Relaxed structures: Co2Pt2PdNi

Hydrostatic pressure was applied to Co2Pt2PdNi. The atoms and the lattice relaxed at each pressure.

Co2Pt2PdNi (C2/m), at 1.5 GPa, spin-polarized, relaxed in PBE (VASP):
{"group": "C2/m", "cell": {"a": 8.262, "b": 3.805, "c": 5.289, "beta": 106.57}, "sites": [["Co", "4i", 0.1694, 0.5, 0.8368], ["Ni", "2c", 0, 0, 0.5], ["Pd", "2a", 0, 0, 0], ["Pt", "4i", 0.1667, 0.5, 0.3323]]}

Co2Pt2PdNi (C2/m), at 3 GPa, spin-polarized, relaxed in PBE (VASP):
{"group": "C2/m", "cell": {"a": 8.241, "b": 3.797, "c": 5.276, "beta": 106.55}, "sites": [["Co", "4i", 0.1694, 0.5, 0.8368], ["Ni", "2c", 0, 0, 0.5], ["Pd", "2a", 0, 0, 0], ["Pt", "4i", 0.1666, 0.5, 0.3323]]}

Co2Pt2PdNi (C2/m), at 6 GPa, spin-polarized, relaxed in PBE (VASP):
{"group": "C2/m", "cell": {"a": 8.202, "b": 3.782, "c": 5.251, "beta": 106.49}, "sites": [["Co", "4i", 0.1693, 0.5, 0.8367], ["Ni", "2c", 0, 0, 0.5], ["Pd", "2a", 0, 0, 0], ["Pt", "4i", 0.1665, 0.5, 0.3323]]}
